Relaxed structures: Sc2GeSb2Te7

In Sc2GeSb2Te7, one Te atom in 21 (next to 3 Sc) was replaced by P or As. All runs used one cell of 36 atoms, in which the atoms and the lattice relaxed.

Sc2GeSb2Te7 (P-3m1), relaxed in r2SCAN+rVV10+SOC:
{"group": "P-3m1", "cell": {"a": 4.204, "c": 24.18}, "sites": [["Ge", "1b", 0, 0, 0.5], ["Sb", "2d", "1/3", "2/3", 0.0834], ["Sc", "2d", "1/3", "2/3", 0.3503], ["Te", "1a", 0, 0, 0], ["Te", "2c", 0, 0, 0.2889], ["Te", "2d", "1/3", "2/3", 0.5712], ["Te", "2d", "1/3", "2/3", 0.8452]]}

P substituting for Te (next to 3 Sc) in Sc2GeSb2Te7 (P-3m1), 1 in 21, relaxed in r2SCAN+rVV10:
{"group": "P31m", "cell": {"a": 7.242, "c": 23.783}, "sites": [["Ge", "1a", 0, 0, 0.5068], ["Ge", "2b", "1/3", "2/3", 0.5029], ["P", "1a", 0, 0, 0.7061], ["Sb", "3c", 0, 0.3337, 0.9108], ["Sb", "3c", 0, 0.6663, 0.0822], ["Sc", "3c", 0, 0.3062, 0.6578], ["Sc", "3c", 0, 0.6661, 0.351], ["Te", "1a", 0, 0, 0.2871], ["Te", "1a", 0, 0, 0.9973], ["Te", "2b", "1/3", "2/3", 0.2868], ["Te", "2b", "1/3", "2/3", 0.7156], ["Te", "2b", "1/3", "2/3", 0.9981], ["Te", "3c", 0, 0.3336, 0.4287], ["Te", "3c", 0, 0.3337, 0.1552], ["Te", "3c", 0, 0.6636, 0.5746], ["Te", "3c", 0, 0.6698, 0.8383]]}

P substituting for Te (next to 3 Sc) in Sc2GeSb2Te7 (P-3m1), 1 in 21, relaxed in rVV10:
{"group": "P31m", "cell": {"a": 7.373, "c": 23.943}, "sites": [["Ge", "1a", 0, 0, 0.5073], ["Ge", "2b", "1/3", "2/3", 0.5026], ["P", "1a", 0, 0, 0.7072], ["Sb", "3c", 0, 0.3339, 0.9094], ["Sb", "3c", 0, 0.6664, 0.0842], ["Sc", "3c", 0, 0.3037, 0.6593], ["Sc", "3c", 0, 0.6661, 0.3493], ["Te", "1a", 0, 0, 0.2858], ["Te", "1a", 0, 0, 0.9977], ["Te", "2b", "1/3", "2/3", 0.2855], ["Te", "2b", "1/3", "2/3", 0.716], ["Te", "2b", "1/3", "2/3", 0.9986], ["Te", "3c", 0, 0.3336, 0.1579], ["Te", "3c", 0, 0.3337, 0.4264], ["Te", "3c", 0, 0.664, 0.5762], ["Te", "3c", 0, 0.67, 0.8362]]}

P substituting for Te (next to 3 Sc) in Sc2GeSb2Te7 (P-3m1), 1 in 21, relaxed in r2SCAN+rVV10+SOC:
{"group": "P31m", "cell": {"a": 7.244, "c": 23.808}, "sites": [["Ge", "1a", 0, 0, 0.5068], ["Ge", "2b", "1/3", "2/3", 0.5029], ["P", "1a", 0, 0, 0.7059], ["Sb", "3c", 0, 0.3338, 0.9109], ["Sb", "3c", 0, 0.6664, 0.0823], ["Sc", "3c", 0, 0.306, 0.6577], ["Sc", "3c", 0, 0.6662, 0.3511], ["Te", "1a", 0, 0, 0.2872], ["Te", "1a", 0, 0, 0.9972], ["Te", "2b", "1/3", "2/3", 0.287], ["Te", "2b", "1/3", "2/3", 0.7154], ["Te", "2b", "1/3", "2/3", 0.998], ["Te", "3c", 0, 0.3335, 0.4287], ["Te", "3c", 0, 0.3336, 0.1554], ["Te", "3c", 0, 0.6635, 0.5745], ["Te", "3c", 0, 0.6698, 0.8382]]}

As substituting for Te (next to 3 Sc) in Sc2GeSb2Te7 (P-3m1), 1 in 21, relaxed in r2SCAN+rVV10:
{"group": "P31m", "cell": {"a": 7.248, "c": 23.782}, "sites": [["As", "1a", 0, 0, 0.7099], ["Ge", "1a", 0, 0, 0.506], ["Ge", "2b", "1/3", "2/3", 0.5029], ["Sb", "3c", 0, 0.3339, 0.9109], ["Sb", "3c", 0, 0.6665, 0.0822], ["Sc", "3c", 0, 0.3119, 0.657], ["Sc", "3c", 0, 0.6662, 0.3509], ["Te", "1a", 0, 0, 0.2871], ["Te", "1a", 0, 0, 0.9973], ["Te", "2b", "1/3", "2/3", 0.2869], ["Te", "2b", "1/3", "2/3", 0.7157], ["Te", "2b", "1/3", "2/3", 0.998], ["Te", "3c", 0, 0.3335, 0.1551], ["Te", "3c", 0, 0.3336, 0.4287], ["Te", "3c", 0, 0.6642, 0.5744], ["Te", "3c", 0, 0.6699, 0.8384]]}

As substituting for Te (next to 3 Sc) in Sc2GeSb2Te7 (P-3m1), 1 in 21, relaxed in rVV10:
{"group": "P31m", "cell": {"a": 7.381, "c": 23.945}, "sites": [["As", "1a", 0, 0, 0.7113], ["Ge", "1a", 0, 0, 0.5062], ["Ge", "2b", "1/3", "2/3", 0.5025], ["Sb", "3c", 0, 0.3341, 0.9096], ["Sb", "3c", 0, 0.6665, 0.0842], ["Sc", "3c", 0, 0.3109, 0.6582], ["Sc", "3c", 0, 0.6661, 0.3492], ["Te", "1a", 0, 0, 0.2859], ["Te", "1a", 0, 0, 0.9977], ["Te", "2b", "1/3", "2/3", 0.2856], ["Te", "2b", "1/3", "2/3", 0.7162], ["Te", "2b", "1/3", "2/3", 0.9983], ["Te", "3c", 0, 0.3335, 0.1578], ["Te", "3c", 0, 0.3336, 0.4264], ["Te", "3c", 0, 0.6646, 0.576], ["Te", "3c", 0, 0.6703, 0.8365]]}

As substituting for Te (next to 3 Sc) in Sc2GeSb2Te7 (P-3m1), 1 in 21, relaxed in r2SCAN+rVV10+SOC:
{"group": "P31m", "cell": {"a": 7.25, "c": 23.809}, "sites": [["As", "1a", 0, 0, 0.7097], ["Ge", "1a", 0, 0, 0.5061], ["Ge", "2b", "1/3", "2/3", 0.5029], ["Sb", "3c", 0, 0.334, 0.9109], ["Sb", "3c", 0, 0.6665, 0.0822], ["Sc", "3c", 0, 0.3118, 0.6569], ["Sc", "3c", 0, 0.6662, 0.351], ["Te", "1a", 0, 0, 0.2873], ["Te", "1a", 0, 0, 0.9973], ["Te", "2b", "1/3", "2/3", 0.2871], ["Te", "2b", "1/3", "2/3", 0.7155], ["Te", "2b", "1/3", "2/3", 0.9979], ["Te", "3c", 0, 0.3335, 0.4287], ["Te", "3c", 0, 0.3335, 0.1552], ["Te", "3c", 0, 0.6641, 0.5744], ["Te", "3c", 0, 0.6699, 0.8383]]}
